Relaxed structures: Co3Ag2

The amount of Ni in Co3Ag2 was varied, by putting it in place of one Co atom (site 5 of 6) in cells of 30 and 10 atoms. In each cell the atoms and the lattice relaxed.

Ni substituting for Co (site 5 of 6) in Co3Ag2 (P3m1), 5.56% Ni, spin-polarized, relaxed in r2SCAN:
{"group": "P31m", "cell": {"a": 4.643, "c": 21.759}, "sites": [["Ag", "1a", 0, 0, 0.6426], ["Ag", "2b", "1/3", "2/3", 0.6419], ["Ag", "3c", 0, 0.3333, 0.9701], ["Ag", "3c", 0, 0.3335, 0.7592], ["Ag", "3c", 0, 0.3337, 0.525], ["Co", "1a", 0, 0, 0.0762], ["Co", "1a", 0, 0, 0.2464], ["Co", "1a", 0, 0, 0.8645], ["Co", "2b", "1/3", "2/3", 0.0759], ["Co", "2b", "1/3", "2/3", 0.2491], ["Co", "2b", "1/3", "2/3", 0.4177], ["Co", "2b", "1/3", "2/3", 0.8645], ["Co", "3c", 0, 0.3267, 0.3353], ["Co", "3c", 0, 0.3356, 0.1601], ["Ni", "1a", 0, 0, 0.423]]}

Ni substituting for Co (site 5 of 6) in Co3Ag2 (P3m1), 5.56% Ni, spin-polarized, relaxed in PBEsol:
{"group": "P31m", "cell": {"a": 4.578, "c": 21.552}, "sites": [["Ag", "1a", 0, 0, 0.6436], ["Ag", "2b", "1/3", "2/3", 0.6432], ["Ag", "3c", 0, 0.3333, 0.9682], ["Ag", "3c", 0, 0.3334, 0.5267], ["Ag", "3c", 0, 0.3334, 0.7596], ["Co", "1a", 0, 0, 0.0733], ["Co", "1a", 0, 0, 0.2473], ["Co", "1a", 0, 0, 0.8637], ["Co", "2b", "1/3", "2/3", 0.0734], ["Co", "2b", "1/3", "2/3", 0.2485], ["Co", "2b", "1/3", "2/3", 0.4209], ["Co", "2b", "1/3", "2/3", 0.8638], ["Co", "3c", 0, 0.3321, 0.3362], ["Co", "3c", 0, 0.3334, 0.1589], ["Ni", "1a", 0, 0, 0.4235]]}

Ni substituting for Co (site 5 of 6) in Co3Ag2 (P3m1), 16.7% Ni, spin-polarized, relaxed in r2SCAN:
10
Lattice="2.6731 0 0 -1.3365 2.315 0 0 0 21.7987" pbc="T T T"
Co 1.337 0.772 1.635
Co 0 0 3.466
Co 1.337 0.772 5.439
Co 0 0 7.303
Ni 1.337 0.772 9.194
Ag 0 0 11.459
Ag 1.337 0.772 13.999
Ag 0 0 16.54
Co 1.337 0.772 18.83
Ag 0 0 21.128

Ni substituting for Co (site 5 of 6) in Co3Ag2 (P3m1), 16.7% Ni, spin-polarized, relaxed in PBEsol:
10
Lattice="2.6471 0 0 -1.3235 2.2924 0 0 0 21.5214" pbc="T T T"
Co 1.324 0.764 1.576
Co 0 0 3.416
Co 1.324 0.764 5.356
Co 0 0 7.231
Ni 1.324 0.764 9.1
Ag 0 0 11.336
Ag 1.324 0.764 13.84
Ag 0 0 16.34
Co 1.324 0.764 18.582
Ag 0 0 20.83
